Magnetic moments of LaCo2B (P6222)

The starting structure is that of LuPt2B (P6222), with Pt replaced by Co, and Lu replaced by La.

VASP relaxed the atoms and the lattice in PBE, with PBE PAW potentials (B, Co, La), a 520 eV cutoff, Gaussian smearing of 0.1 eV and 6×6×4 k-points along the computed cell's own vectors. The spins are collinear and spin–orbit coupling is left out, so no moment has an orbital part. An atom's moment is the part within a sphere round it, so the atoms' moments needn't add up to the cell's.

Computing times, on virtual CPUs of a shared server
Method | k-points | Work | Runs | Total CPU time
PBE (VASP) | 6×6×4 | 1 cell of 12 atoms, relaxed | 6 | 3.1 h
A total includes any relaxation, mostly from another method's geometry, and further runs for band edges, spin states, other properties or references, whose cells and meshes can differ.

The atoms moved far, or the cell changed much in shape, as it relaxed. So its bonds may not be those of the starting structure. The PBE formation energy is against the pure elements, each relaxed by the same method, and has no fitted corrections. In a test on known compounds, such values lay typically 0.05 eV per atom from measured enthalpies, and over 0.18 in one case of ten. It doesn't show whether the crystal is stable against other compounds.

The crystal is hexagonal, P6222 (No. 180), with a = 5.598 Å, c = 6.298 Å. These and the sites are of the conventional cell, and the computed one has 12 atoms.

Element | Site | Position | Spin moment in PBE (μB)
B | 3c | 1/2, 0, 0 | 0.00
Co | 6j | 0.2667, 0.1334, 0.1667 | 0.00
La | 3d | 0, 1/2, 0.1667 | 0.00

Net spin moment of the 12-atom cell: PBE gives 0.00 μB
Formation energy: PBE gives −0.195 eV/atom
Volume: PBE gives 14.24 Å³ per atom

In PBE the state given has no atom with a moment of 0.1 μB or more, and no gap or one of under 0.1 eV. Its spins started with sizes of 2.5 μB on Co. The crystal was first relaxed from a start with parallel spins, and two other patterns of signs were then tried at that geometry. Both ended with much the same moments as the first. An order that wasn't tried may lie lower. The relaxation kept the symmetry of the atoms and their starting spins. Any distortions of under 0.02 Å were then averaged out.